Relaxed structures: AsOF

In AsOF, one As atom in 8 was replaced by Si or Sn. All runs used one cell of 24 atoms, in which the atoms and the lattice relaxed.

AsOF (Pna21), relaxed in HSE06+D3 (VASP) (doubtful: two programs disagree under rVV10):
{"group": "Pna2_1", "cell": {"a": 6.316, "b": 7.805, "c": 4.451}, "sites": [["As", "4a", 0.16, 0.0697, 0.001], ["F", "4a", 0.0874, 0.2586, 0.1951], ["O", "4a", 0.0848, 0.9299, 0.2954]]}

AsOF (Pna21), relaxed in BEEF-vdW (VASP):
{"group": "Pna2_1", "cell": {"a": 6.634, "b": 7.791, "c": 4.521}, "sites": [["As", "4a", 0.153, 0.0744, 0.0003], ["F", "4a", 0.0788, 0.2682, 0.1953], ["O", "4a", 0.0872, 0.9295, 0.2959]]}

Si substituting for As in AsOF (Pna21), 1 in 8, spin-polarized, relaxed in HSE06+D3 (VASP):
24
Lattice="-6.0882 -0.0518 -4.392 6.3498 0.0466 -4.7398 0.0745 -7.7863 -4.5701" pbc="T T T"
O -0.079 -7.152 -10.204
As -4.964 -7.33 -8.98
As -1.804 -4.472 -9.025
Si 0.911 -7.323 -8.91
F 3.944 -5.804 -8.392
F -2.149 -6.024 -8.232
F 0.918 -5.866 -8.222
F -5.324 -5.822 -8.133
O 3.736 -3.264 -7.846
O 0.784 -0.56 -7.837
O -2.391 -3.475 -7.695
As 2.235 -3.403 -6.868
As -0.738 -0.463 -6.898
As -3.956 -3.387 -6.818
F -3.488 -1.855 -6.064
F -0.359 -1.94 -6.01
F 5.79 -1.943 -6
F 2.666 -1.972 -5.93
O 2.797 -4.537 -5.625
O -0.425 -7.185 -5.492
O -3.533 -4.383 -5.421
As -2.031 -4.321 -4.442
O 0.217 -0.567 -3.243
As -1.154 -0.548 -2.098

Si substituting for As in AsOF (Pna21), 1 in 8, spin-polarized, relaxed in rVV10 (our DFT code):
24
Lattice="-5.9268 -0.0372 -4.5173 6.0306 0.0444 -4.6715 0.0045 -7.2526 -4.5886" pbc="T T T"
O -0.239 -6.566 -10.279
As -1.816 -4.148 -9.159
As -4.825 -6.79 -9.115
Si 0.823 -6.789 -9.016
F 3.675 -5.55 -8.289
F -2.211 -5.692 -8.227
F -5.256 -5.296 -8.151
F 0.751 -5.345 -8.231
O -2.407 -3.04 -7.862
O 3.506 -2.911 -7.915
O 0.599 -0.664 -7.943
As -3.984 -3.12 -6.888
As 1.974 -3.123 -6.897
As -0.922 -0.475 -6.924
F -3.512 -1.584 -5.998
F -0.518 -1.96 -5.944
F 5.449 -1.947 -5.908
F 2.406 -1.669 -5.886
O 2.583 -4.307 -5.653
O -0.444 -6.568 -5.592
O -3.459 -4.226 -5.559
As -1.925 -4.085 -4.542
O 0.257 -0.651 -3.342
As -1.159 -0.519 -2.164

Si substituting for As in AsOF (Pna21), 1 in 8, spin-polarized, relaxed in r2SCAN+D3(BJ) (our DFT code):
24
Lattice="-5.7547 -0.0559 -4.3016 5.9765 0.0593 -4.6071 0.0472 -7.7415 -4.4516" pbc="T T T"
O -0.137 -7.064 -9.972
As -1.66 -4.445 -8.853
As -4.64 -7.29 -8.807
Si 0.875 -7.293 -8.7
F 3.748 -5.714 -8.112
F -2.006 -5.96 -7.989
F 0.892 -5.874 -7.949
F -4.99 -5.821 -7.895
O 3.531 -3.17 -7.67
O 0.78 -0.591 -7.67
O -2.229 -3.405 -7.546
As -0.767 -0.446 -6.769
As -3.812 -3.372 -6.691
As 2.013 -3.377 -6.72
F -3.36 -1.872 -5.871
F -0.421 -1.892 -5.826
F 5.372 -1.892 -5.764
F 2.413 -1.988 -5.712
O 2.583 -4.548 -5.509
O -0.46 -7.1 -5.367
O -3.39 -4.409 -5.32
As -1.866 -4.287 -4.37
O 0.212 -0.623 -3.183
As -1.177 -0.539 -2.056

Si substituting for As in AsOF (Pna21), 1 in 8, spin-polarized, relaxed in BEEF-vdW (VASP):
24
Lattice="-6.4281 -0.0318 -4.5016 6.6206 0.0357 -4.7421 0.0566 -7.7756 -4.6183" pbc="T T T"
O -0.176 -7.127 -10.292
As -2.011 -4.485 -9.164
As -5.319 -7.251 -9.136
Si 0.881 -7.27 -9.022
F 3.972 -5.885 -8.471
F -2.411 -6.057 -8.331
F 0.821 -5.799 -8.305
F -5.749 -5.716 -8.274
O 3.896 -3.267 -7.92
O 0.768 -0.553 -7.923
O -2.538 -3.421 -7.815
As -0.792 -0.488 -6.964
As 2.345 -3.367 -6.932
As -4.153 -3.318 -6.933
F -0.384 -2.003 -6.066
F -3.658 -1.759 -6.14
F 6.093 -2.041 -6.03
F 2.797 -1.889 -5.991
O 2.873 -4.529 -5.651
O -0.486 -7.185 -5.552
O -3.771 -4.367 -5.52
As -2.211 -4.369 -4.545
O 0.297 -0.584 -3.289
As -1.137 -0.598 -2.151

Sn substituting for As in AsOF (Pna21), 1 in 8, spin-polarized, relaxed in HSE06+D3 (VASP) (doubtful: two programs disagree under rVV10):
24
Lattice="-6.2567 0.0785 -4.642 6.1492 -0.0247 -4.4949 0.009 -7.5155 -4.5252" pbc="T T T"
O -0.47 -6.662 -10.228
As -5.281 -7.001 -9.22
Sn 1.183 -6.745 -9.087
As -2.124 -4.226 -9.11
F -2.601 -5.73 -8.308
F 3.491 -5.799 -8.201
F 0.63 -5.234 -7.949
O -2.646 -3.194 -7.759
O 3.334 -3.207 -7.789
O 0.394 -0.546 -7.825
As -4.197 -3.285 -6.872
As -1.085 -0.346 -6.814
As 1.944 -3.186 -6.637
F 5.586 -2.17 -6.037
F -3.767 -1.882 -5.898
F -0.658 -1.752 -5.813
F 2.545 -1.699 -5.843
O -3.689 -4.445 -5.584
O -0.567 -7.12 -5.482
O 2.61 -4.285 -5.422
As -2.218 -4.246 -4.549
F 0.499 -5.566 -3.78
O 0.665 -0.575 -3.167
As -0.913 -0.614 -2.387

Sn substituting for As in AsOF (Pna21), 1 in 8, spin-polarized, relaxed in rVV10 (our DFT code) (doubtful: two programs disagree under rVV10):
24
Lattice="-6.0803 0.0248 -4.7056 5.9345 0.0032 -4.5018 -0.0604 -7.0442 -4.5803" pbc="T T T"
O -0.653 -6.242 -10.332
As -5.124 -6.542 -9.312
Sn 1.147 -6.363 -9.269
As -2.052 -4.023 -9.21
F -2.605 -5.501 -8.279
F 3.352 -5.566 -8.208
F 0.479 -4.862 -8.034
O -2.641 -2.865 -7.915
O 3.293 -2.9 -7.903
O 0.333 -0.633 -7.92
As -4.204 -3.033 -6.975
As -1.199 -0.428 -6.884
As 1.816 -2.97 -6.768
F 5.298 -2.077 -5.889
F -3.72 -1.665 -5.87
F 2.397 -1.422 -5.862
F -0.717 -1.871 -5.828
O -3.607 -4.29 -5.698
O -0.595 -6.481 -5.593
O 2.484 -4.113 -5.538
As -2.064 -4.036 -4.665
F 0.448 -5.05 -3.685
O 0.662 -0.709 -3.222
As -0.941 -0.556 -2.405

Sn substituting for As in AsOF (Pna21), 1 in 8, spin-polarized, relaxed in r2SCAN+D3(BJ) (our DFT code) (doubtful: two programs disagree under rVV10):
24
Lattice="-5.9458 0.0519 -4.49 5.8436 -0.0279 -4.3479 -0.0055 -7.5404 -4.4016" pbc="T T T"
O -0.587 -6.731 -9.914
As -4.977 -7.017 -8.958
Sn 1.16 -6.778 -8.893
As -1.976 -4.274 -8.853
F -5.448 -5.547 -8.079
F -2.461 -5.719 -7.96
F 3.347 -5.817 -7.92
F 0.552 -5.339 -7.686
O 3.294 -3.234 -7.561
O 0.419 -0.591 -7.569
O -2.47 -3.177 -7.534
As -4.053 -3.277 -6.701
As -1.114 -0.423 -6.622
As 1.82 -3.213 -6.502
F 5.279 -2.099 -5.745
F -3.62 -1.936 -5.65
F -0.662 -1.791 -5.579
F 2.399 -1.761 -5.641
O -3.575 -4.488 -5.431
O -0.593 -7.064 -5.346
O 2.41 -4.338 -5.272
As -2.035 -4.298 -4.478
O 0.704 -0.606 -3.077
As -0.898 -0.596 -2.344

Sn substituting for As in AsOF (Pna21), 1 in 8, spin-polarized, relaxed in BEEF-vdW (VASP):
24
Lattice="-6.5908 0.0548 -4.7031 6.4942 -0.004 -4.5763 -0.0094 -7.5435 -4.5982" pbc="T T T"
O -0.587 -6.748 -10.377
As -5.608 -6.982 -9.34
As -2.303 -4.276 -9.251
Sn 1.146 -6.753 -9.242
F 3.593 -5.905 -8.36
F -2.8 -5.809 -8.416
F 0.546 -5.195 -8.108
O -2.794 -3.191 -7.887
O 3.624 -3.241 -7.904
O 0.464 -0.537 -7.942
As -4.379 -3.233 -6.968
As -1.09 -0.431 -6.951
As 2.141 -3.171 -6.791
F 5.963 -2.189 -6.067
F -0.621 -1.887 -5.956
F -3.89 -1.798 -5.985
F 2.751 -1.649 -5.971
O -3.91 -4.438 -5.661
O -0.599 -7.098 -5.555
O 2.717 -4.302 -5.515
As -2.372 -4.344 -4.634
F 0.478 -5.499 -3.8
O 0.682 -0.596 -3.203
As -0.918 -0.634 -2.386

Sn substituting for As in AsOF (Pna21), 1 in 8, spin-polarized, relaxed in LDA (CP2K):
24
Lattice="-5.7665 -0.0059 -4.326 5.713 0.0091 -4.2502 -0.0356 -6.9645 -4.2854" pbc="T T T"
O -0.713 -6.233 -9.598
As -4.822 -6.414 -8.715
Sn 1.125 -6.241 -8.717
As -1.881 -4.06 -8.613
F 3.221 -5.524 -7.682
F -2.478 -5.458 -7.623
F 0.435 -4.836 -7.455
O 3.406 -2.958 -7.364
O -2.342 -2.892 -7.304
O 0.53 -0.561 -7.331
As -4 -2.919 -6.56
As -1.101 -0.515 -6.48
As 1.802 -2.895 -6.448
F 5.226 -2.041 -5.466
F 2.455 -1.46 -5.482
F -0.52 -1.871 -5.389
F -3.44 -1.67 -5.379
O -3.579 -4.21 -5.263
O -0.68 -6.442 -5.215
O 2.262 -4.045 -5.16
As -1.915 -4.066 -4.445
F 0.363 -4.967 -3.423
O 0.765 -0.64 -2.964
As -0.903 -0.626 -2.303
